Er3NiGe2 (Pnma)

The starting structure is Materials Project mp-1213162.

VASP relaxed the atoms and the lattice in PBE, with PBE PAW potentials (Ni_pv, Ge_d, Er_3), a 520 eV cutoff, Gaussian smearing of 0.1 eV and 3×7×3 k-points along the computed cell's own vectors. The spins are collinear and spin–orbit coupling is left out, so no moment has an orbital part. An atom's moment is the part within a sphere round it, so the atoms' moments needn't add up to the cell's.

Computing times, on virtual CPUs of a shared Intel Xeon server
Method | k-points | Work | Runs | Total CPU time
PBE (VASP) | 3×7×3 | 1 cell of 24 atoms, relaxed | 4 | 9 h
A total includes any relaxation, mostly from another method's geometry, and further runs for band edges, spin states, other properties or references, whose cells and meshes can differ.

The 4f electrons of Er are frozen in the core, as in Er³⁺, so no computed moment includes theirs. By Hund's rules the free ion has 9 μB, from spin and orbit together, and a crystal's field can lower that. The PBE formation energy is against the pure elements, each relaxed by the same method, and has no fitted corrections. In a test on known compounds, such values lay typically 0.05 eV per atom from measured enthalpies, and over 0.18 in one case of ten. It doesn't show whether the crystal is stable against other compounds.

Property | Method and value
Net spin moment of the 24-atom cell, without the 4f electrons of Er | PBE gives 0.00 μB
Formation energy | PBE gives −0.799 eV/atom
Volume | PBE gives 21.72 Å³ per atom

In PBE the state given has no atom with a moment of 0.1 μB or more, and no gap or one of under 0.1 eV. Its spins started with sizes of 1.5 μB on Ni. The crystal was first relaxed from a start with parallel spins, and two other patterns of signs were then tried at that geometry. Both ended with much the same moments as the first. An order that wasn't tried may lie lower. The relaxation kept the symmetry of the atoms and their starting spins. Any distortions of under 0.02 Å were then averaged out.

The crystal is orthorhombic, Pnma (No. 62), with a = 11.271 Å, b = 4.133 Å, c = 11.191 Å. These and the sites are of the conventional cell, and the computed one has 24 atoms.

Element | Site | Position | Spin moment in PBE, without the 4f electrons of Er (μB)
Ni | 4c | 0.1301, 1/4, 0.1314 | 0.00
Ge | 4c | 0.0172, 3/4, 0.1870 | 0.00
Ge | 4c | 0.3086, 1/4, 0.0018 | 0.00
Er | 4c | 0.0563, 1/4, 0.3718 | 0.00
Er | 4c | 0.2197, 1/4, 0.6970 | 0.00
Er | 4c | 0.3807, 1/4, 0.4419 | 0.00